Relaxed structures: Y8O8STe3

In Y8O8STe3, every Y atom was replaced by Sc, In or La. Each began in the structure of Y8O8STe3, and the atoms and the lattice relaxed within its symmetry.

Sc8O8STe3 (P4/mmm), held on the lattice of Y8O8STe3, relaxed in PBEsol (VASP):
{"group": "P4/mmm", "cell": {"a": 3.854, "c": 24.345}, "sites": [["O", "4i", 0, 0.5, 0.1173], ["O", "4i", 0, 0.5, 0.3724], ["S", "1a", 0, 0, 0], ["Sc", "2g", 0, 0, 0.1551], ["Sc", "2g", 0, 0, 0.3339], ["Sc", "2h", 0.5, 0.5, 0.079], ["Sc", "2h", 0.5, 0.5, 0.4107], ["Te", "1b", 0, 0, 0.5], ["Te", "2h", 0.5, 0.5, 0.2451]]}
